Relaxed structures: In4Ga3P3As4

In In4Ga3P3As4 at 4.5 GPa, every Ga atom was replaced by B or Al. Each began in the structure of In4Ga3P3As4, and the atoms and the lattice relaxed at 4.5 GPa within its symmetry.

In4Ga3P3As4 (R3m), at 4.5 GPa, relaxed in r2SCAN (VASP):
{"group": "R3m", "cell": {"a": 4.04, "c": 69.674}, "sites": [["As", "3a", 0, 0, 0.1435], ["As", "3a", 0, 0, 0.2854], ["As", "3a", 0, 0, 0.5735], ["As", "3a", 0, 0, 0.8554], ["Ga", "3a", 0, 0, 0.251], ["Ga", "3a", 0, 0, 0.6786], ["Ga", "3a", 0, 0, 0.821], ["In", "3a", 0, 0, 0.1063], ["In", "3a", 0, 0, 0.3911], ["In", "3a", 0, 0, 0.5364], ["In", "3a", 0, 0, 0.9664], ["P", "3a", 0, 0, 0.0024], ["P", "3a", 0, 0, 0.427], ["P", "3a", 0, 0, 0.7119]]}

In4B3P3As4 (R3m), at 4.5 GPa, relaxed in r2SCAN (VASP):
{"group": "R3m", "cell": {"a": 3.768, "c": 67.527}, "sites": [["As", "3a", 0, 0, 0.147], ["As", "3a", 0, 0, 0.4241], ["As", "3a", 0, 0, 0.7183], ["As", "3a", 0, 0, 0.8528], ["B", "3a", 0, 0, 0.177], ["B", "3a", 0, 0, 0.3216], ["B", "3a", 0, 0, 0.7483], ["In", "3a", 0, 0, 0.0335], ["In", "3a", 0, 0, 0.4621], ["In", "3a", 0, 0, 0.6103], ["In", "3a", 0, 0, 0.891], ["P", "3a", 0, 0, 0.2932], ["P", "3a", 0, 0, 0.574], ["P", "3a", 0, 0, 0.9968]]}

In4B3P3As4 (R3m), at 4.5 GPa, relaxed in PBEsol (VASP):
{"group": "R3m", "cell": {"a": 3.727, "c": 67.646}, "sites": [["As", "3a", 0, 0, 0.1473], ["As", "3a", 0, 0, 0.4239], ["As", "3a", 0, 0, 0.7185], ["As", "3a", 0, 0, 0.8528], ["B", "3a", 0, 0, 0.1773], ["B", "3a", 0, 0, 0.3218], ["B", "3a", 0, 0, 0.7484], ["In", "3a", 0, 0, 0.033], ["In", "3a", 0, 0, 0.4618], ["In", "3a", 0, 0, 0.6103], ["In", "3a", 0, 0, 0.8909], ["P", "3a", 0, 0, 0.2935], ["P", "3a", 0, 0, 0.5741], ["P", "3a", 0, 0, 0.9965]]}

In4Al3P3As4 (R3m), at 4.5 GPa, relaxed in r2SCAN (VASP):
{"group": "R3m", "cell": {"a": 4.043, "c": 69.551}, "sites": [["Al", "3a", 0, 0, 0.2509], ["Al", "3a", 0, 0, 0.6785], ["Al", "3a", 0, 0, 0.8209], ["As", "3a", 0, 0, 0.1437], ["As", "3a", 0, 0, 0.2853], ["As", "3a", 0, 0, 0.5737], ["As", "3a", 0, 0, 0.8554], ["In", "3a", 0, 0, 0.1063], ["In", "3a", 0, 0, 0.3911], ["In", "3a", 0, 0, 0.5364], ["In", "3a", 0, 0, 0.9664], ["P", "3a", 0, 0, 0.0026], ["P", "3a", 0, 0, 0.4271], ["P", "3a", 0, 0, 0.7119]]}

In4Al3P3As4 (R3m), at 4.5 GPa, relaxed in PBEsol (VASP):
{"group": "R3m", "cell": {"a": 4.034, "c": 69.296}, "sites": [["Al", "3a", 0, 0, 0.2509], ["Al", "3a", 0, 0, 0.6785], ["Al", "3a", 0, 0, 0.8207], ["As", "3a", 0, 0, 0.1435], ["As", "3a", 0, 0, 0.2855], ["As", "3a", 0, 0, 0.5736], ["As", "3a", 0, 0, 0.8554], ["In", "3a", 0, 0, 0.1062], ["In", "3a", 0, 0, 0.3911], ["In", "3a", 0, 0, 0.5364], ["In", "3a", 0, 0, 0.9666], ["P", "3a", 0, 0, 0.0027], ["P", "3a", 0, 0, 0.427], ["P", "3a", 0, 0, 0.7119]]}
